Relaxed structures: LaCoGa5

In LaCoGa5, every Co atom was replaced by Fe, Ni or Ir. Each began in the structure of LaCoGa5, and the atoms and the lattice relaxed within its symmetry.

LaCoGa5 (P4/mmm), relaxed in LDA (VASP):
{"group": "P4/mmm", "cell": {"a": 4.227, "c": 6.868}, "sites": [["Co", "1b", 0, 0, 0.5], ["Ga", "1c", 0.5, 0.5, 0], ["Ga", "4i", 0, 0.5, 0.3178], ["La", "1a", 0, 0, 0]]}

LaCoGa5 (P4/mmm), relaxed in GAM (VASP):
{"group": "P4/mmm", "cell": {"a": 4.344, "c": 6.988}, "sites": [["Co", "1b", 0, 0, 0.5], ["Ga", "1c", 0.5, 0.5, 0], ["Ga", "4i", 0, 0.5, 0.3136], ["La", "1a", 0, 0, 0]]}

LaCoGa5 (P4/mmm), relaxed in HSE03 (our DFT code):
{"group": "P4/mmm", "cell": {"a": 4.297, "c": 7.02}, "sites": [["Co", "1b", 0, 0, 0.5], ["Ga", "1c", 0.5, 0.5, 0], ["Ga", "4i", 0, 0.5, 0.3193], ["La", "1a", 0, 0, 0]]}

LaCoGa5 (P4/mmm), relaxed in vdW-DF2 (SIESTA):
{"group": "P4/mmm", "cell": {"a": 4.527, "c": 7.362}, "sites": [["Co", "1b", 0, 0, 0.5], ["Ga", "1c", 0.5, 0.5, 0], ["Ga", "4i", 0, 0.5, 0.3198], ["La", "1a", 0, 0, 0]]}

LaFeGa5 (P4/mmm), not the ground state, relaxed in LDA (VASP) (doubtful):
{"group": "P4/mmm", "cell": {"a": 4.234, "c": 6.901}, "sites": [["Fe", "1b", 0, 0, 0.5], ["Ga", "1c", 0.5, 0.5, 0], ["Ga", "4i", 0, 0.5, 0.3195], ["La", "1a", 0, 0, 0]]}

LaFeGa5 (P4/mmm), not the ground state, relaxed in GAM (VASP) (doubtful):
{"group": "P4/mmm", "cell": {"a": 4.353, "c": 6.993}, "sites": [["Fe", "1b", 0, 0, 0.5], ["Ga", "1c", 0.5, 0.5, 0], ["Ga", "4i", 0, 0.5, 0.3151], ["La", "1a", 0, 0, 0]]}

LaFeGa5 (P4/mmm), not the ground state, relaxed in HSE06 (our DFT code) (doubtful):
{"group": "P4/mmm", "cell": {"a": 4.297, "c": 7.033}, "sites": [["Fe", "1b", 0, 0, 0.5], ["Ga", "1c", 0.5, 0.5, 0], ["Ga", "4i", 0, 0.5, 0.3213], ["La", "1a", 0, 0, 0]]}

LaFeGa5 (P4/mmm), not the ground state, relaxed in HSE03 (our DFT code) (doubtful):
{"group": "P4/mmm", "cell": {"a": 4.303, "c": 7.042}, "sites": [["Fe", "1b", 0, 0, 0.5], ["Ga", "1c", 0.5, 0.5, 0], ["Ga", "4i", 0, 0.5, 0.3211], ["La", "1a", 0, 0, 0]]}

LaNiGa5 (P4/mmm), relaxed in r2SCAN (our DFT code):
{"group": "P4/mmm", "cell": {"a": 4.326, "c": 6.998}, "sites": [["Ga", "1c", 0.5, 0.5, 0], ["Ga", "4i", 0, 0.5, 0.317], ["La", "1a", 0, 0, 0], ["Ni", "1b", 0, 0, 0.5]]}

LaNiGa5 (P4/mmm), relaxed in LDA (VASP):
{"group": "P4/mmm", "cell": {"a": 4.247, "c": 6.877}, "sites": [["Ga", "1c", 0.5, 0.5, 0], ["Ga", "4i", 0, 0.5, 0.3154], ["La", "1a", 0, 0, 0], ["Ni", "1b", 0, 0, 0.5]]}

LaNiGa5 (P4/mmm), relaxed in GAM (VASP):
{"group": "P4/mmm", "cell": {"a": 4.379, "c": 6.996}, "sites": [["Ga", "1c", 0.5, 0.5, 0], ["Ga", "4i", 0, 0.5, 0.3101], ["La", "1a", 0, 0, 0], ["Ni", "1b", 0, 0, 0.5]]}

LaNiGa5 (P4/mmm), relaxed in HSE06 (our DFT code):
{"group": "P4/mmm", "cell": {"a": 4.334, "c": 6.999}, "sites": [["Ga", "1c", 0.5, 0.5, 0], ["Ga", "4i", 0, 0.5, 0.3164], ["La", "1a", 0, 0, 0], ["Ni", "1b", 0, 0, 0.5]]}

LaNiGa5 (P4/mmm), relaxed in HSE03 (our DFT code):
{"group": "P4/mmm", "cell": {"a": 4.34, "c": 7.009}, "sites": [["Ga", "1c", 0.5, 0.5, 0], ["Ga", "4i", 0, 0.5, 0.3164], ["La", "1a", 0, 0, 0], ["Ni", "1b", 0, 0, 0.5]]}

LaIrGa5 (P4/mmm), relaxed in LDA (VASP):
{"group": "P4/mmm", "cell": {"a": 4.344, "c": 6.903}, "sites": [["Ga", "1c", 0.5, 0.5, 0], ["Ga", "4i", 0, 0.5, 0.3091], ["Ir", "1b", 0, 0, 0.5], ["La", "1a", 0, 0, 0]]}

LaIrGa5 (P4/mmm), relaxed in GAM (VASP):
{"group": "P4/mmm", "cell": {"a": 4.448, "c": 7.021}, "sites": [["Ga", "1c", 0.5, 0.5, 0], ["Ga", "4i", 0, 0.5, 0.3055], ["Ir", "1b", 0, 0, 0.5], ["La", "1a", 0, 0, 0]]}

LaIrGa5 (P4/mmm), relaxed in HSE06 (our DFT code):
{"group": "P4/mmm", "cell": {"a": 4.401, "c": 7.047}, "sites": [["Ga", "1c", 0.5, 0.5, 0], ["Ga", "4i", 0, 0.5, 0.3124], ["Ir", "1b", 0, 0, 0.5], ["La", "1a", 0, 0, 0]]}

LaIrGa5 (P4/mmm), relaxed in HSE03 (our DFT code):
{"group": "P4/mmm", "cell": {"a": 4.407, "c": 7.052}, "sites": [["Ga", "1c", 0.5, 0.5, 0], ["Ga", "4i", 0, 0.5, 0.3122], ["Ir", "1b", 0, 0, 0.5], ["La", "1a", 0, 0, 0]]}

LaIrGa5 (P4/mmm), relaxed in vdW-DF2 (SIESTA):
{"group": "P4/mmm", "cell": {"a": 4.64, "c": 7.333}, "sites": [["Ga", "1c", 0.5, 0.5, 0], ["Ga", "4i", 0, 0.5, 0.3124], ["Ir", "1b", 0, 0, 0.5], ["La", "1a", 0, 0, 0]]}

LaIrGa5 (P4/mmm), held on the lattice of LaCoGa5, relaxed in LDA (VASP):
{"group": "P4/mmm", "cell": {"a": 4.227, "c": 6.868}, "sites": [["Ga", "1c", 0.5, 0.5, 0], ["Ga", "4i", 0, 0.5, 0.3062], ["Ir", "1b", 0, 0, 0.5], ["La", "1a", 0, 0, 0]]}

LaIrGa5 (P4/mmm), held on the lattice of LaCoGa5, relaxed in GAM (VASP):
{"group": "P4/mmm", "cell": {"a": 4.344, "c": 6.988}, "sites": [["Ga", "1c", 0.5, 0.5, 0], ["Ga", "4i", 0, 0.5, 0.3037], ["Ir", "1b", 0, 0, 0.5], ["La", "1a", 0, 0, 0]]}

LaIrGa5 (P4/mmm), held on the lattice of LaCoGa5, relaxed in HSE06 (our DFT code):
{"group": "P4/mmm", "cell": {"a": 4.29, "c": 7.012}, "sites": [["Ga", "1c", 0.5, 0.5, 0], ["Ga", "4i", 0, 0.5, 0.3099], ["Ir", "1b", 0, 0, 0.5], ["La", "1a", 0, 0, 0]]}

LaIrGa5 (P4/mmm), held on the lattice of LaCoGa5, relaxed in HSE03 (our DFT code):
{"group": "P4/mmm", "cell": {"a": 4.297, "c": 7.02}, "sites": [["Ga", "1c", 0.5, 0.5, 0], ["Ga", "4i", 0, 0.5, 0.3098], ["Ir", "1b", 0, 0, 0.5], ["La", "1a", 0, 0, 0]]}
